Zr2NiSi (Pbcm)

This crystal was derived from ZrSi (Cmcm) by making a 2 + 2 superlattice of Si and Ni (100) planes.

Method
Structure relaxed by r2SCAN in the program VASP. Relaxed separately: PBEsol (VASP) and the machine-learned potential PET-OMat-S.

Computing times, on virtual CPUs of a shared Intel Xeon server
Method | k-points | One run
r2SCAN (VASP) | 8×4×3 | not given
r2SCAN (GPAW) | 8×4×3 | 26 min on 8 CPUs
PBEsol (VASP) | 8×4×3 | not given
mTASK (VASP) | 8×4×3 | not given
TPSS (VASP) | 8×4×3 | not given
PET-OMat-S | n/a | under 1 s on 1 CPU
One run is the wall time to compute the 16-atom cell from scratch, at fixed geometry with those k-points, plus any analysis of its bands, orbitals and charges, which differs between methods.

The properties listed below are for a state with no moment on Ni. The density of states is a broadened average over interpolated bands, and can be 20% or more from the value at the Fermi level itself.

Structure
data_Zr2NiSi
_symmetry_space_group_name_H-M 'Pbcm'
_symmetry_Int_Tables_number 57
_cell_length_a 7.515
_cell_length_b 10.029
_cell_length_c 3.679
_cell_angle_alpha 90
_cell_angle_beta 90
_cell_angle_gamma 90
loop_
_atom_site_label
_atom_site_fract_x
_atom_site_fract_y
_atom_site_fract_z
Ni1 0.1239 0.6721 0.25
Si1 0.3773 0.1725 0.25
Zr1 0.115 0.3931 0.25
Zr2 0.6377 0.3956 0.25

Properties
Formation energy (eV/atom): r2SCAN gives −0.626, PBEsol gives −0.655, PET-OMat-S gives −0.633
Volume per atom (Å³): r2SCAN gives 17.33, PBEsol gives 16.94, PET-OMat-S gives 17.46
Bulk modulus (GPa): PET-OMat-S gives 133
Density of states within 0.4 eV of E_F (states/eV per atom): r2SCAN gives 0.87, PBEsol gives 0.93

It has no band gap in r2SCAN, and the states at the Fermi level are mainly Zr d and Ni d.

Stability
At 0 K, PET-OMat-S finds no imaginary vibration in a supercell of 32 atoms.